Relaxed structures: MnMo11Ru4C8N8

A second Mn atom was put on Mo sites at different distances from the first, in Mn-doped Mo3RuC2N2. All runs used one cell of 32 atoms, in which the atoms and the lattice relaxed.

MnMo11Ru4C8N8 (P3m1), relaxed in r2SCAN:
{"group": "P3m1", "cell": {"a": 5.759, "c": 11.145}, "sites": [["C", "1b", "1/3", "2/3", 0.8704], ["C", "1c", "2/3", "1/3", 0.1331], ["C", "3d", 0.1642, 0.3284, 0.1333], ["C", "3d", 0.3333, 0.1666, 0.8705], ["Mn", "1a", 0, 0, 0.2439], ["Mo", "1a", 0, 0, 0.0001], ["Mo", "1a", 0, 0, 0.7442], ["Mo", "3d", 0.007, 0.5035, 0.0018], ["Mo", "3d", 0.5002, 0.0004, 0.2543], ["Mo", "3d", 0.5005, 0.001, 0.7482], ["N", "1b", "1/3", "2/3", 0.6221], ["N", "1c", "2/3", "1/3", 0.3725], ["N", "3d", 0.1623, 0.3246, 0.3726], ["N", "3d", 0.3378, 0.1689, 0.6281], ["Ru", "1a", 0, 0, 0.483], ["Ru", "3d", 0.501, 0.0021, 0.5013]]}

MnMo11Ru4C8N8 (P3m1), relaxed in PBEsol:
{"group": "P3m1", "cell": {"a": 5.709, "c": 11.124}, "sites": [["C", "1b", "1/3", "2/3", 0.8711], ["C", "1c", "2/3", "1/3", 0.1326], ["C", "3d", 0.1643, 0.3286, 0.1327], ["C", "3d", 0.3331, 0.1666, 0.871], ["Mn", "1a", 0, 0, 0.2447], ["Mo", "1a", 0, 0, 0.0003], ["Mo", "1a", 0, 0, 0.7442], ["Mo", "3d", 0.004, 0.502, 0.0019], ["Mo", "3d", 0.5002, 0.0003, 0.2545], ["Mo", "3d", 0.5003, 0.0005, 0.7483], ["N", "1b", "1/3", "2/3", 0.6233], ["N", "1c", "2/3", "1/3", 0.3718], ["N", "3d", 0.161, 0.3219, 0.3701], ["N", "3d", 0.338, 0.169, 0.6285], ["Ru", "1a", 0, 0, 0.4853], ["Ru", "3d", 0.501, 0.0021, 0.5019]]}

MnMo11Ru4C8N8 (P3m1), relaxed in r2SCAN+SOC:
{"group": "P3m1", "cell": {"a": 5.76, "c": 11.144}, "sites": [["C", "1b", "1/3", "2/3", 0.8704], ["C", "1c", "2/3", "1/3", 0.1331], ["C", "3d", 0.1642, 0.3284, 0.1333], ["C", "3d", 0.3333, 0.1667, 0.8706], ["Mn", "1a", 0, 0, 0.2438], ["Mo", "1a", 0, 0, 0.0001], ["Mo", "1a", 0, 0, 0.7442], ["Mo", "3d", 0.0071, 0.5035, 0.0018], ["Mo", "3d", 0.5002, 0.0004, 0.2543], ["Mo", "3d", 0.5005, 0.0011, 0.7483], ["N", "1b", "1/3", "2/3", 0.6216], ["N", "1c", "2/3", "1/3", 0.3727], ["N", "3d", 0.1622, 0.3245, 0.3725], ["N", "3d", 0.3379, 0.1689, 0.6282], ["Ru", "1a", 0, 0, 0.4828], ["Ru", "3d", 0.5011, 0.0022, 0.5015]]}

MnMo5Ru2C4N4 (P3m1), close pair, relaxed in r2SCAN:
{"group": "P3m1", "cell": {"a": 5.738, "c": 11.076}, "sites": [["C", "1b", "1/3", "2/3", 0.8711], ["C", "1c", "2/3", "1/3", 0.1316], ["C", "3d", 0.1597, 0.3194, 0.1286], ["C", "3d", 0.328, 0.164, 0.8752], ["Mn", "1a", 0, 0, 0.0001], ["Mn", "1a", 0, 0, 0.2393], ["Mo", "1a", 0, 0, 0.7473], ["Mo", "3d", 0.0107, 0.5053, 0.002], ["Mo", "3d", 0.5003, 0.0005, 0.7504], ["Mo", "3d", 0.5007, 0.0013, 0.2527], ["N", "1b", "1/3", "2/3", 0.6206], ["N", "1c", "2/3", "1/3", 0.372], ["N", "3d", 0.1619, 0.3238, 0.3704], ["N", "3d", 0.3379, 0.1689, 0.6302], ["Ru", "1a", 0, 0, 0.4821], ["Ru", "3d", 0.5012, 0.0024, 0.5024]]}

MnMo5Ru2C4N4 (P3m1), close pair, relaxed in PBEsol:
{"group": "P3m1", "cell": {"a": 5.684, "c": 11.064}, "sites": [["C", "1b", "1/3", "2/3", 0.8722], ["C", "1c", "2/3", "1/3", 0.1313], ["C", "3d", 0.1599, 0.3197, 0.1283], ["C", "3d", 0.3271, 0.1635, 0.8754], ["Mn", "1a", 0, 0, 0.0001], ["Mn", "1a", 0, 0, 0.2406], ["Mo", "1a", 0, 0, 0.7471], ["Mo", "3d", 0.0055, 0.5028, 0.002], ["Mo", "3d", 0.5, 0, 0.7504], ["Mo", "3d", 0.5005, 0.0009, 0.2528], ["N", "1b", "1/3", "2/3", 0.6231], ["N", "1c", "2/3", "1/3", 0.3716], ["N", "3d", 0.1607, 0.3214, 0.3681], ["N", "3d", 0.3378, 0.1689, 0.6302], ["Ru", "1a", 0, 0, 0.485], ["Ru", "3d", 0.501, 0.0021, 0.5025]]}

MnMo5Ru2C4N4 (P3m1), close pair, relaxed in r2SCAN+SOC:
{"group": "P3m1", "cell": {"a": 5.739, "c": 11.076}, "sites": [["C", "1b", "1/3", "2/3", 0.8711], ["C", "1c", "2/3", "1/3", 0.1316], ["C", "3d", 0.1597, 0.3194, 0.1286], ["C", "3d", 0.3281, 0.1641, 0.8752], ["Mn", "1a", 0, 0, 0.0001], ["Mn", "1a", 0, 0, 0.2392], ["Mo", "1a", 0, 0, 0.7474], ["Mo", "3d", 0.0108, 0.5054, 0.002], ["Mo", "3d", 0.5003, 0.0006, 0.7504], ["Mo", "3d", 0.5007, 0.0013, 0.2527], ["N", "1b", "1/3", "2/3", 0.6204], ["N", "1c", "2/3", "1/3", 0.372], ["N", "3d", 0.1619, 0.3239, 0.3704], ["N", "3d", 0.3379, 0.1689, 0.6303], ["Ru", "1a", 0, 0, 0.482], ["Ru", "3d", 0.5012, 0.0024, 0.5024]]}

MnMo5Ru2C4N4 (Cm), middle pair, relaxed in r2SCAN:
{"group": "Cm", "cell": {"a": 10.012, "b": 5.734, "c": 11.075, "beta": 91.34}, "sites": [["C", "2a", 0.1559, 0, 0.8635], ["C", "2a", 0.1588, 0.5, 0.8716], ["C", "2a", 0.3348, 0.5, 0.1271], ["C", "2a", 0.3374, 0, 0.1255], ["C", "4b", 0.083, 0.2554, 0.1243], ["C", "4b", 0.4116, 0.2495, 0.8733], ["Mn", "2a", 0.4823, 0.5, 0.7607], ["Mn", "2a", 0.4938, 0, 0.9989], ["Mo", "2a", 0.0011, 0, 0.0005], ["Mo", "2a", 0.0039, 0, 0.2544], ["Mo", "2a", 0.0051, 0.5, 0.2474], ["Mo", "2a", 0.4947, 0, 0.7496], ["Mo", "4b", 0.2441, 0.2492, 0.748], ["Mo", "4b", 0.2469, 0.2371, 0.9982], ["Mo", "4b", 0.2544, 0.2525, 0.2501], ["N", "2a", 0.1628, 0.5, 0.63], ["N", "2a", 0.1787, 0, 0.6031], ["N", "2a", 0.3389, 0, 0.3777], ["N", "2a", 0.3403, 0.5, 0.3683], ["N", "4b", 0.0896, 0.2561, 0.3693], ["N", "4b", 0.416, 0.2657, 0.6387], ["Ru", "2a", 0.001, 0, 0.5273], ["Ru", "2a", 0.0065, 0.5, 0.4921], ["Ru", "4b", 0.2564, 0.2581, 0.4993]]}

MnMo5Ru2C4N4 (Cm), middle pair, relaxed in PBEsol:
{"group": "Cm", "cell": {"a": 9.856, "b": 5.683, "c": 11.06, "beta": 90.1}, "sites": [["C", "2a", 0.1629, 0.5, 0.8721], ["C", "2a", 0.1633, 0, 0.8676], ["C", "2a", 0.3338, 0.5, 0.1277], ["C", "2a", 0.3367, 0, 0.1246], ["C", "4b", 0.0819, 0.2547, 0.1244], ["C", "4b", 0.4184, 0.2488, 0.8719], ["Mn", "2a", 0.4971, 0, 0.998], ["Mn", "2a", 0.4988, 0.5, 0.7572], ["Mo", "2a", 0.0001, 0, 0.2539], ["Mo", "2a", 0.0003, 0, 0.9996], ["Mo", "2a", 0.0007, 0.5, 0.2484], ["Mo", "2a", 0.4998, 0, 0.7486], ["Mo", "4b", 0.2493, 0.2498, 0.7474], ["Mo", "4b", 0.2504, 0.251, 0.2499], ["Mo", "4b", 0.2509, 0.2452, 0.9981], ["N", "2a", 0.1637, 0, 0.626], ["N", "2a", 0.1663, 0.5, 0.6296], ["N", "2a", 0.3318, 0.5, 0.3708], ["N", "2a", 0.3342, 0, 0.3754], ["N", "4b", 0.0846, 0.254, 0.3698], ["N", "4b", 0.4199, 0.2606, 0.6339], ["Ru", "2a", 0.0011, 0.5, 0.4969], ["Ru", "2a", 0.4989, 0.5, 0.515], ["Ru", "4b", 0.2499, 0.252, 0.4987]]}

MnMo5Ru2C4N4 (Cm), middle pair, relaxed in r2SCAN+SOC:
{"group": "Cm", "cell": {"a": 10.012, "b": 5.734, "c": 11.075, "beta": 91.37}, "sites": [["C", "2a", 0.1559, 0, 0.8634], ["C", "2a", 0.1588, 0.5, 0.8716], ["C", "2a", 0.3349, 0.5, 0.1271], ["C", "2a", 0.3375, 0, 0.1256], ["C", "4b", 0.0831, 0.2554, 0.1243], ["C", "4b", 0.4115, 0.2495, 0.8733], ["Mn", "2a", 0.4822, 0.5, 0.7607], ["Mn", "2a", 0.4938, 0, 0.999], ["Mo", "2a", 0.0012, 0, 0.0005], ["Mo", "2a", 0.0041, 0, 0.2544], ["Mo", "2a", 0.0052, 0.5, 0.2474], ["Mo", "2a", 0.4946, 0, 0.7497], ["Mo", "4b", 0.244, 0.2491, 0.748], ["Mo", "4b", 0.247, 0.2372, 0.9982], ["Mo", "4b", 0.2545, 0.2525, 0.25], ["N", "2a", 0.1625, 0.5, 0.6301], ["N", "2a", 0.1786, 0, 0.6029], ["N", "2a", 0.3391, 0, 0.3775], ["N", "2a", 0.3405, 0.5, 0.3684], ["N", "4b", 0.0898, 0.256, 0.3693], ["N", "4b", 0.4159, 0.2657, 0.6387], ["Ru", "2a", 0.0007, 0, 0.5272], ["Ru", "2a", 0.0065, 0.5, 0.4923], ["Ru", "4b", 0.2562, 0.2579, 0.4992]]}

MnMo5Ru2C4N4 (P-3m1), far pair, relaxed in r2SCAN:
{"group": "P-3m1", "cell": {"a": 5.715, "c": 11.123}, "sites": [["C", "2d", "1/3", "2/3", 0.8679], ["C", "6i", 0.1645, 0.329, 0.1322], ["Mn", "2c", 0, 0, 0.2478], ["Mo", "1a", 0, 0, 0], ["Mo", "3e", 0, 0.5, 0], ["Mo", "6i", 0.0006, 0.5003, 0.2536], ["N", "2d", "1/3", "2/3", 0.6245], ["N", "6i", 0.1618, 0.3235, 0.3703], ["Ru", "1b", 0, 0, 0.5], ["Ru", "3f", 0, 0.5, 0.5]]}

MnMo5Ru2C4N4 (P-3m1), far pair, relaxed in PBEsol:
{"group": "P-3m1", "cell": {"a": 5.668, "c": 11.101}, "sites": [["C", "2d", "1/3", "2/3", 0.8685], ["C", "6i", 0.1644, 0.3288, 0.1317], ["Mn", "2c", 0, 0, 0.2481], ["Mo", "1a", 0, 0, 0], ["Mo", "3e", 0, 0.5, 0], ["Mo", "6i", 0.0004, 0.5002, 0.2536], ["N", "2d", "1/3", "2/3", 0.6252], ["N", "6i", 0.1613, 0.3225, 0.3693], ["Ru", "1b", 0, 0, 0.5], ["Ru", "3f", 0, 0.5, 0.5]]}

MnMo5Ru2C4N4 (P-3m1), far pair, relaxed in r2SCAN+SOC:
{"group": "P-3m1", "cell": {"a": 5.716, "c": 11.122}, "sites": [["C", "2d", "1/3", "2/3", 0.8678], ["C", "6i", 0.1645, 0.3291, 0.1322], ["Mn", "2c", 0, 0, 0.2477], ["Mo", "1a", 0, 0, 0], ["Mo", "3e", 0, 0.5, 0], ["Mo", "6i", 0.0006, 0.5003, 0.2536], ["N", "2d", "1/3", "2/3", 0.6242], ["N", "6i", 0.1617, 0.3234, 0.3703], ["Ru", "1b", 0, 0, 0.5], ["Ru", "3f", 0, 0.5, 0.5]]}
